ScAuCdAl (F-43m)

The starting structure is that of DyHg2Cd (Fm-3m), with Hg replaced by equal parts of Au and Al and Dy replaced by Sc in one ordered arrangement.

Structure relaxed by PBEsol in the program VASP. Also run on that structure: r2SCAN (Quantum ESPRESSO). Relaxed separately: the machine-learned potential PET-OMat-S and LDA (GPAW).

Computing times, on virtual CPUs of a shared server
Method | k-points | One run
PBEsol (VASP) | 10×10×10 | not given
LDA (GPAW) | 10×10×10 | 69 s on 2 CPUs
r2SCAN (Quantum ESPRESSO) | 10×10×10 | not given
PET-OMat-S | n/a | under 1 s on 1 CPU
One run is the wall time to compute the 4-atom cell from scratch, at fixed geometry with those k-points, plus any analysis of its bands, orbitals and charges, which differs between methods.

A machine-learned potential finds that this structure, once disturbed, distorts and gains at least 28 meV per atom. The density of states is a broadened average over interpolated bands, and can be 20% or more from the value at the Fermi level itself. The Fermi velocity is from interpolated bands, which at times puts it 10 to 20% too low.

The crystal is cubic (F-43m). Its primitive cell in POSCAR format:
ScAuCdAl
1.0
0 3.3189 3.3189
3.3189 0 3.3189
3.3189 3.3189 0
Al Sc Cd Au
1 1 1 1
Direct
0.25 0.25 0.25
0 0 0
0.5 0.5 0.5
0.75 0.75 0.75

Property | PBEsol | PET-OMat-S | r2SCAN | LDA
Formation energy (eV/atom) | −0.416 | −0.391 | n/a | n/a
Volume per atom (Å³) | 18.28 | 19.10 | n/a | 17.64
Bulk modulus (GPa) | n/a | 86 | n/a | n/a
Density of states at E_F (states/eV per atom) | 0.34 | n/a | 0.30 | 0.33
Mean Fermi velocity (10⁵ m/s) | 7.1 | n/a | 8.0 | 7.1

It has no band gap in PBEsol.

At 0 K, PET-OMat-S finds it unstable, with imaginary vibration in a supercell of 32 atoms (down to 32i cm⁻¹).